Computed properties of Ca2BiInS5 (Cmc21)

Ca2BiInS5 was built from Ba2BiInS5 (Cmc21) by replacing Ba by Ca.

How was it computed?
HSE06: hybrid DFT (VASP), gave the structure
r2SCAN: meta-GGA DFT (VASP), relaxed for itself
PET-OMat-S: machine-learned potential, relaxed for itself

Computing times, on virtual CPUs of a shared Intel Xeon server
Method | k-points | One run
HSE06 (VASP) | 3×3×1 | 10 min on 16 CPUs
r2SCAN (VASP) | 5×5×2 | 4.4 min on 8 CPUs
M08-HX (VASP) | 3×3×1 | 4.6 min on 16 CPUs
PET-OMat-S | n/a | under 1 s on 1 CPU
One run is the wall time to compute the 18-atom cell from scratch, at fixed geometry with those k-points, plus any analysis of its bands, orbitals and charges, which differs between methods. Semilocal runs correct the energies, forces and stresses of HSE06 (VASP) for a coarse k-mesh, and a single run's time leaves them out.

Spin-orbit coupling is left out of the properties listed below, though the crystal holds Bi. The formation energy's elemental references include the S8 molecule. The HSE06 k-mesh is coarse, which can put its gap about 0.1 eV off.

Where are the atoms?
data_Ca2BiInS5
_symmetry_space_group_name_H-M 'Cmc21'
_symmetry_Int_Tables_number 36
_cell_length_a 3.967
_cell_length_b 17.454
_cell_length_c 12.258
_cell_angle_alpha 90
_cell_angle_beta 90
_cell_angle_gamma 90
loop_
_atom_site_label
_atom_site_fract_x
_atom_site_fract_y
_atom_site_fract_z
S1 0 0.0433 0.376
S2 0 0.7205 0.493
S3 0 0.6826 0.1741
S4 0 0.3647 0.3139
S5 0 0.4912 0.0819
In1 0 0.5501 0.2583
Ca1 0 0.1088 0.9912
Ca2 0 0.1277 0.6235
Bi1 0 0.2165 0.3373

What does the calculation predict?
Method | Band gap (eV) | Formation energy (eV/atom) | Volume per atom (Å³) | Harmonic-mean electron mass (m_e)
HSE06 | 2.42 | −1.233 | 23.57 | n/a
r2SCAN | 1.93 | −1.354 | 23.65 | 0.308
PET-OMat-S | n/a | −1.145 | 24.04 | n/a

In HSE06 the gap is indirect. M08-HX typically makes a semiconductor's gap 2.1 eV too wide. The hybrid M08-HX in the program VASP disagrees on the band gap, giving 4.87 eV.

What is known of its stability?
At 0 K, PET-OMat-S finds almost no stiffness against one strain.